Relaxed structures: Eu2CoS2Te2O14

In Eu2CoS2Te2O14, one O atom in 28 (site 7 of 7) was replaced by N, Cl or Se. All runs used one cell of 42 atoms, in which the atoms and the lattice relaxed.

Eu2CoS2Te2O14 (P-1), spin-polarized, relaxed in PBEsol:
{"group": "P-1", "cell": {"a": 5.327, "b": 7.797, "c": 8.021, "alpha": 65.97, "beta": 71.54, "gamma": 88.49}, "sites": [["Co", "1a", 0, 0, 0], ["Eu", "2i", 0.1182, 0.2576, 0.5138], ["O", "2i", 0.0168, 0.3931, 0.2065], ["O", "2i", 0.1118, 0.793, 0.9407], ["O", "2i", 0.1868, 0.9237, 0.5873], ["O", "2i", 0.2418, 0.9468, 0.1407], ["O", "2i", 0.2545, 0.5898, 0.3818], ["O", "2i", 0.2795, 0.169, 0.7817], ["O", "2i", 0.4511, 0.6865, 0.7394], ["S", "2i", 0.1852, 0.7522, 0.7624], ["Te", "2i", 0.4744, 0.748, 0.1285]]}

Eu2CoS2Te2O14 (P-1), spin-polarized, relaxed in r2SCAN:
{"group": "P-1", "cell": {"a": 5.381, "b": 7.851, "c": 8.212, "alpha": 65.7, "beta": 72.32, "gamma": 87.94}, "sites": [["Co", "1a", 0, 0, 0], ["Eu", "2i", 0.112, 0.2528, 0.5159], ["O", "2i", 0.017, 0.6008, 0.772], ["O", "2i", 0.1154, 0.7854, 0.9233], ["O", "2i", 0.1831, 0.9205, 0.5843], ["O", "2i", 0.247, 0.9308, 0.1524], ["O", "2i", 0.2524, 0.5792, 0.3924], ["O", "2i", 0.2795, 0.181, 0.775], ["O", "2i", 0.4676, 0.6975, 0.7224], ["S", "2i", 0.1972, 0.7496, 0.7522], ["Te", "2i", 0.4669, 0.7352, 0.15]]}

Eu2CoS2Te2O14 (P-1), spin-polarized, relaxed in HISS:
{"group": "P-1", "cell": {"a": 5.279, "b": 7.768, "c": 8.171, "alpha": 67.0, "beta": 72.18, "gamma": 88.66}, "sites": [["Co", "1a", 0, 0, 0], ["Eu", "2i", 0.1248, 0.2564, 0.5142], ["O", "2i", 0.0002, 0.396, 0.2183], ["O", "2i", 0.0948, 0.7944, 0.9296], ["O", "2i", 0.1766, 0.9187, 0.5938], ["O", "2i", 0.2374, 0.9335, 0.1425], ["O", "2i", 0.2644, 0.5909, 0.3829], ["O", "2i", 0.2787, 0.1654, 0.7907], ["O", "2i", 0.4533, 0.7001, 0.7366], ["S", "2i", 0.1832, 0.753, 0.7599], ["Te", "2i", 0.4646, 0.7417, 0.1401]]}

Eu2CoS2Te2O14 (P-1), spin-polarized, relaxed in HSE06:
{"group": "P-1", "cell": {"a": 5.304, "b": 7.849, "c": 8.193, "alpha": 66.62, "beta": 72.14, "gamma": 88.48}, "sites": [["Co", "1a", 0, 0, 0], ["Eu", "2i", 0.1221, 0.2575, 0.5124], ["O", "2i", 0.0048, 0.606, 0.7822], ["O", "2i", 0.0953, 0.7939, 0.9331], ["O", "2i", 0.1776, 0.9217, 0.5936], ["O", "2i", 0.2384, 0.9363, 0.1428], ["O", "2i", 0.2633, 0.5902, 0.3817], ["O", "2i", 0.2785, 0.1654, 0.7881], ["O", "2i", 0.4576, 0.7042, 0.7376], ["S", "2i", 0.1861, 0.7558, 0.7604], ["Te", "2i", 0.4672, 0.7446, 0.1382]]}

N substituting for O (site 7 of 7) in Eu2CoS2Te2O14 (P-1), 1 in 28, spin-polarized, relaxed in PBEsol:
42
Lattice="2.818 -3.302 -6.636 2.1518 -4.3631 6.9522 -5.7887 -7.5403 -0.0434" pbc="T T T"
O 1.928 -4.209 -5.21
N 0.936 -7.106 -4.908
O -0.476 -5.109 -4.074
O -2.974 -8.918 -3.723
Eu -2.511 -11.309 -3.322
Eu -0.853 -7.253 -3.164
O -0.54 -9.585 -2.643
O 2.808 -5.835 -2.344
O 1.384 -3.59 -1.796
S 0.247 -2.671 -1.663
S -0.194 -10.326 -1.392
O 0.592 -7.052 -1.333
O -1.001 -3.36 -1.285
O -1.253 -11.333 -1.187
O -2.076 -7.605 -0.852
Te -3.19 -5.962 -0.862
O 3.413 -7.787 -0.725
Te 2.174 -6.261 -0.557
O 0.674 -1.693 -0.595
O -0.164 -9.418 -0.185
Co 0.019 -0.046 -0.002
Co -0.422 -7.554 0.153
O -0.867 -5.727 0.486
O -1.441 -13.586 0.856
Te -2.971 -9.046 0.95
O -4.181 -7.486 0.986
O 1.197 -7.542 1.078
Te 2.524 -9.573 1.201
O 0.635 -3.992 1.367
O 0.15 -11.857 1.579
O -1.47 -8.084 1.642
S -0.644 -4.706 1.621
S -1.08 -12.588 1.935
O -2.248 -11.701 2.034
O -3.606 -9.415 2.695
O -0.435 -5.473 2.904
Eu 0.09 -7.853 3.347
Eu 1.652 -3.959 3.644
O 2.122 -6.336 3.994
O -0.386 -10.019 4.352
O -1.675 -7.64 5.118
O -2.669 -11.148 5.476

Cl substituting for O (site 7 of 7) in Eu2CoS2Te2O14 (P-1), 1 in 28, spin-polarized, relaxed in PBEsol:
42
Lattice="3.0204 -3.6683 -7.134 2.0585 -4.4183 7.1557 -5.6554 -7.7907 -0.1064" pbc="T T T"
Co 2.989 -3.683 -7.084
Cl 0.627 -8.259 -5.578
O 2.088 -4.315 -5.567
O -0.192 -5.531 -4.362
O -2.723 -9.368 -4.189
Eu -2.151 -11.739 -3.733
Eu -0.953 -7.583 -3.307
O -0.334 -9.968 -2.999
O 3.01 -6.129 -2.73
O 1.76 -3.468 -2.007
S 0.179 -10.787 -1.842
S 0.417 -2.878 -1.778
O -0.723 -11.955 -1.741
O 0.769 -7.398 -1.65
O -0.595 -3.954 -1.622
O -2.027 -7.917 -1.112
Te 2.327 -6.497 -1.016
Te -3.139 -6.347 -1.048
O 3.414 -8.114 -0.929
O 0.13 -9.982 -0.581
O 0.471 -2.014 -0.566
Co -0.255 -8.047 -0.073
O -0.348 -5.967 0.369
O -1.057 -13.855 0.536
Te -2.913 -9.379 0.936
O -4.017 -7.76 0.889
Te 2.473 -9.529 1.044
O 1.395 -7.952 1.082
O -1.337 -8.482 1.528
O 0.353 -3.914 1.533
O -0.005 -11.929 1.634
S -0.401 -5.151 1.57
S -1.04 -12.993 1.746
O -2.381 -12.378 1.926
O -3.576 -9.739 2.658
O -0.221 -5.851 2.844
Eu 0.207 -8.294 3.424
Eu 1.652 -4.059 3.766
O 2.034 -6.496 4.181
O -0.539 -10.363 4.338
O -1.446 -7.544 5.055
O -2.721 -11.583 5.585

Cl substituting for O (site 7 of 7) in Eu2CoS2Te2O14 (P-1), 1 in 28, spin-polarized, relaxed in r2SCAN:
42
Lattice="3.0177 -3.5642 -7.2334 2.053 -4.4673 7.3435 -5.755 -7.8046 -0.0314" pbc="T T T"
Co 2.983 -3.59 -7.177
Cl 0.602 -8.308 -5.549
O 1.976 -4.234 -5.547
O -0.255 -5.51 -4.348
O -2.796 -9.32 -4.182
Eu -2.282 -11.688 -3.715
Eu -1.014 -7.559 -3.284
O -0.462 -9.954 -2.94
O 2.926 -6.061 -2.834
O 1.725 -3.399 -2.02
S 0.052 -10.763 -1.783
S 0.375 -2.848 -1.793
O -0.829 -11.942 -1.699
O -0.614 -3.94 -1.66
O 0.719 -7.36 -1.636
O -2.049 -7.754 -1.069
Te 2.294 -6.452 -1.115
Te -3.212 -6.249 -1.12
O 3.406 -7.982 -1.027
O 0.383 -2 -0.586
O -0.023 -9.973 -0.536
Co -0.291 -7.999 0.018
O -0.26 -5.901 0.478
O -1.056 -13.854 0.731
O -4.091 -7.837 1.124
Te -2.956 -9.359 1.165
O 1.334 -8.009 1.232
Te 2.425 -9.546 1.278
O -1.379 -8.447 1.675
S -0.379 -5.115 1.677
O 0.265 -3.83 1.663
S -1.127 -13.01 1.937
O -0.151 -11.901 1.862
O -2.498 -12.483 2.095
O -3.566 -9.777 2.884
O -0.155 -5.815 2.936
Eu 0.144 -8.261 3.576
Eu 1.691 -4.076 3.903
O 1.987 -6.524 4.352
O -0.586 -10.337 4.478
O -1.569 -7.597 5.202
O -2.701 -11.643 5.733

Se substituting for O (site 7 of 7) in Eu2CoS2Te2O14 (P-1), 1 in 28, spin-polarized, relaxed in PBEsol:
42
Lattice="2.9741 -3.4985 -6.9246 2.1714 -4.5353 7.1708 -5.6014 -7.656 0.0015" pbc="T T T"
Se 0.717 -7.911 -5.403
O 1.928 -4.132 -5.383
O -0.348 -5.248 -4.221
O -2.665 -9.241 -4.022
Eu -2.162 -11.586 -3.46
Eu -0.883 -7.364 -3.094
O -0.429 -9.773 -2.673
O 2.999 -6.102 -2.539
O 1.732 -3.297 -1.767
O 1.514 -10.871 -1.652
S 0.364 -2.759 -1.63
S 0.086 -10.539 -1.496
O -0.634 -3.836 -1.483
O -0.75 -11.747 -1.372
O 0.849 -7.43 -1.414
O -1.875 -7.706 -0.856
Te -3.148 -6.19 -0.87
O 3.539 -8.088 -0.778
Te 2.411 -6.495 -0.783
O 0.336 -1.902 -0.373
O -0.098 -9.726 -0.218
Co -0.033 -0.079 0.032
Co -0.199 -7.845 0.111
O -0.152 -5.986 0.385
O -0.785 -13.905 0.68
Te -2.808 -9.235 1.049
O 1.382 -7.866 1.144
O -4.023 -7.694 1.057
Te 2.477 -9.513 1.19
O 0.732 -4.011 1.471
O -1.255 -8.269 1.64
S -0.248 -5.096 1.598
O 0.172 -11.942 1.772
S -0.837 -13.016 1.916
O -2.196 -12.449 2
O -3.353 -9.62 2.809
O 0.022 -5.816 2.875
Eu 0.212 -8.173 3.588
Eu 1.783 -4.124 3.752
O 2.132 -6.505 4.338
O -0.414 -10.301 4.544
O -2.466 -11.752 5.687

Se substituting for O (site 7 of 7) in Eu2CoS2Te2O14 (P-1), 1 in 28, spin-polarized, relaxed in r2SCAN:
42
Lattice="3.0151 -3.5006 -7.1864 2.1119 -4.4752 7.3717 -5.7292 -7.6955 -0.0024" pbc="T T T"
Co 2.978 -3.589 -7.137
Se 0.593 -8.113 -5.607
O 1.952 -4.212 -5.564
O -0.287 -5.337 -4.29
O -2.756 -9.203 -4.126
Eu -2.256 -11.572 -3.644
Eu -0.935 -7.414 -3.222
O -0.489 -9.817 -2.831
O 2.996 -6.027 -2.747
O 1.7 -3.439 -1.99
S 0.353 -2.868 -1.789
S 0.043 -10.615 -1.678
O -0.665 -3.934 -1.694
O -0.826 -11.803 -1.586
O 0.794 -7.287 -1.551
Te -3.245 -6.084 -1.148
O -1.978 -7.509 -0.997
Te 2.376 -6.395 -1.018
O 3.47 -7.949 -0.937
O 0.352 -2.04 -0.567
O -0.053 -9.816 -0.431
Co -0.267 -7.82 0.093
O -0.036 -5.809 0.528
O -0.922 -13.755 0.811
Te -2.926 -9.294 1.238
O -4.127 -7.825 1.192
Te 2.423 -9.515 1.322
O 1.331 -7.947 1.288
O -1.371 -8.318 1.701
S -0.322 -5.003 1.718
O 0.489 -3.785 1.747
O -0.044 -11.791 1.939
S -1.013 -12.904 2.018
O -2.386 -12.384 2.15
O -3.453 -9.672 2.989
O -0.038 -5.741 2.986
Eu 0.164 -8.138 3.58
Eu 1.736 -4.119 3.897
O 2.075 -6.525 4.389
O -0.574 -10.256 4.463
O -1.571 -7.494 5.261
O -2.617 -11.647 5.806

Se substituting for O (site 7 of 7) in Eu2CoS2Te2O14 (P-1), 1 in 28, spin-polarized, relaxed in HISS:
42
Lattice="2.9811 -3.3854 -7.2399 2.1773 -4.4938 7.5507 -5.4709 -7.414 0.0662" pbc="T T T"
O 1.906 -4.08 -5.735
Se 0.801 -7.884 -5.503
O -0.257 -5.042 -4.401
O -2.53 -8.887 -4.171
Eu -2.105 -11.276 -3.592
Eu -0.749 -7.111 -3.184
O -0.386 -9.496 -2.673
O 3.089 -6.084 -2.623
O 1.631 -3.338 -1.878
O 1.533 -10.557 -1.694
O -0.71 -3.818 -1.652
S 0.303 -2.773 -1.726
S 0.124 -10.252 -1.518
O -0.667 -11.46 -1.402
O 0.933 -7.151 -1.353
Te -3.015 -5.88 -1.017
O -1.715 -7.244 -0.892
Te 2.551 -6.327 -0.873
O 3.598 -7.884 -0.745
O 0.262 -1.961 -0.494
O -0.077 -9.442 -0.285
Co -0.037 -0.131 0.045
Co -0.107 -7.574 0.161
O 0.109 -5.723 0.6
O -0.586 -13.546 0.966
O 1.421 -7.769 1.231
O -3.958 -7.63 1.206
Te -2.719 -9.039 1.27
Te 2.438 -9.359 1.379
O -1.186 -8.02 1.651
S -0.131 -4.916 1.803
O 0.702 -3.735 1.78
O 0.259 -11.571 2.022
S -0.693 -12.664 2.146
O -2.057 -12.158 2.236
O 0.215 -5.643 3.034
O -3.061 -9.358 3.051
Eu 0.158 -7.993 3.757
Eu 1.951 -4.067 3.999
O -0.477 -10.162 4.734
O 2.136 -6.435 4.656
O -2.319 -11.455 6.171

Se substituting for O (site 7 of 7) in Eu2CoS2Te2O14 (P-1), 1 in 28, spin-polarized, relaxed in HSE06:
42
Lattice="2.9756 -3.4919 -7.1515 2.1664 -4.5575 7.4186 -5.5766 -7.6566 0.0211" pbc="T T T"
Se 0.729 -7.992 -5.553
O 1.921 -4.147 -5.616
O -0.293 -5.219 -4.349
O -2.618 -9.234 -4.168
Eu -2.172 -11.581 -3.55
Eu -0.827 -7.358 -3.202
O -0.407 -9.77 -2.717
O 2.998 -6.126 -2.605
O 1.693 -3.284 -1.851
O 1.491 -10.882 -1.7
S 0.329 -2.777 -1.699
O -0.638 -3.868 -1.59
S 0.081 -10.53 -1.542
O -0.761 -11.719 -1.428
O 0.871 -7.384 -1.389
Te -3.093 -6.169 -0.982
O -1.813 -7.597 -0.912
Te 2.457 -6.489 -0.859
O 3.56 -8.038 -0.793
O 0.267 -1.942 -0.463
O -0.097 -9.712 -0.296
Co -0.031 -0.091 0.033
Co -0.176 -7.832 0.13
O -0.058 -5.969 0.512
O -0.701 -13.907 0.816
O -4.025 -7.791 1.126
Te -2.811 -9.26 1.175
O 1.373 -7.944 1.209
Te 2.451 -9.532 1.31
O -1.253 -8.285 1.643
O 0.696 -3.982 1.625
S -0.227 -5.101 1.704
O 0.146 -11.932 1.917
S -0.808 -13.039 2.029
O -2.177 -12.534 2.126
O -3.274 -9.619 2.935
O 0.044 -5.82 2.966
Eu 0.176 -8.191 3.708
Eu 1.838 -4.151 3.893
O 2.096 -6.539 4.533
O -0.463 -10.363 4.67
O -2.426 -11.762 5.961
